Relaxed structures: KLaHf2O6

In KLaHf2O6, every Hf atom was replaced by Ti or Zr. Each began in the structure of KLaHf2O6, and the atoms and the lattice relaxed within its symmetry.

KLaHf2O6 (Pmm2), unstable to distortion according to a learned potential, relaxed in r2SCAN:
{"group": "Pmm2", "cell": {"a": 4.091, "b": 8.268, "c": 4.108}, "sites": [["Hf", "2g", 0, 0.2536, 0.9231], ["K", "1d", 0.5, 0.5, 0.4239], ["La", "1c", 0.5, 0, 0.3818], ["O", "1a", 0, 0, 0.9585], ["O", "1b", 0, 0.5, 0.9317], ["O", "2g", 0, 0.2209, 0.4312], ["O", "2h", 0.5, 0.2195, 0.9377]]}

KLaHf2O6 (Pmm2), unstable to distortion according to a learned potential, relaxed in PBE:
{"group": "Pmm2", "cell": {"a": 4.122, "b": 8.326, "c": 4.156}, "sites": [["Hf", "2g", 0, 0.2534, 0.9207], ["K", "1d", 0.5, 0.5, 0.4209], ["La", "1c", 0.5, 0, 0.362], ["O", "1a", 0, 0, 0.9697], ["O", "1b", 0, 0.5, 0.9321], ["O", "2g", 0, 0.2218, 0.4332], ["O", "2h", 0.5, 0.2195, 0.9438]]}

KLaTi2O6 (Pmm2), held on the lattice of KLaHf2O6, relaxed in r2SCAN:
{"group": "Pmm2", "cell": {"a": 4.091, "b": 8.268, "c": 4.108}, "sites": [["K", "1d", 0.5, 0.5, 0.4082], ["La", "1c", 0.5, 0, 0.3395], ["O", "1a", 0, 0, 0.9866], ["O", "1b", 0, 0.5, 0.9235], ["O", "2g", 0, 0.2311, 0.4658], ["O", "2h", 0.5, 0.2304, 0.9512], ["Ti", "2g", 0, 0.2595, 0.8941]]}

KLaTi2O6 (Pmm2), held on the lattice of KLaHf2O6, relaxed in PBE:
{"group": "Pmm2", "cell": {"a": 4.122, "b": 8.326, "c": 4.156}, "sites": [["K", "1d", 0.5, 0.5, 0.4055], ["La", "1c", 0.5, 0, 0.3212], ["O", "1a", 0, 0, 0.9936], ["O", "1b", 0, 0.5, 0.9232], ["O", "2g", 0, 0.2322, 0.4707], ["O", "2h", 0.5, 0.2312, 0.9556], ["Ti", "2g", 0, 0.2605, 0.8919]]}
